Relaxed structures: HfTiC

Biaxial strain was applied to HfTiC in the (0001) plane. Positive strain is tensile. The atoms and the rest of the lattice relaxed, so that the only stress is the imposed one.

HfTiC (R3m), -1% biaxial strain in the (0001) plane, relaxed in PBE (VASP):
{"group": "R3m", "cell": {"a": 3.167, "c": 15.154}, "sites": [["C", "3a", 0, 0, 0.494], ["Hf", "3a", 0, 0, 0.2489], ["Ti", "3a", 0, 0, 0.757]]}

HfTiC (R3m), -0.5% biaxial strain in the (0001) plane, relaxed in PBE (VASP):
{"group": "R3m", "cell": {"a": 3.183, "c": 15.106}, "sites": [["C", "3a", 0, 0, 0.4941], ["Hf", "3a", 0, 0, 0.2487], ["Ti", "3a", 0, 0, 0.7572]]}

HfTiC (R3m), +0.5% biaxial strain in the (0001) plane, relaxed in PBE (VASP):
{"group": "R3m", "cell": {"a": 3.215, "c": 15.016}, "sites": [["C", "3a", 0, 0, 0.5059], ["Hf", "3a", 0, 0, 0.7516], ["Ti", "3a", 0, 0, 0.2425]]}

HfTiC (R3m), +1% biaxial strain in the (0001) plane, relaxed in PBE (VASP):
{"group": "R3m", "cell": {"a": 3.231, "c": 14.974}, "sites": [["C", "3a", 0, 0, 0.5058], ["Hf", "3a", 0, 0, 0.7517], ["Ti", "3a", 0, 0, 0.2424]]}

HfTiC (R3m), +1% biaxial strain in the (0001) plane, other dimensions held, relaxed in PBE (VASP):
{"group": "R3m", "cell": {"a": 3.231, "c": 15.06}, "sites": [["C", "3a", 0, 0, 0.5058], ["Hf", "3a", 0, 0, 0.7521], ["Ti", "3a", 0, 0, 0.2422]]}
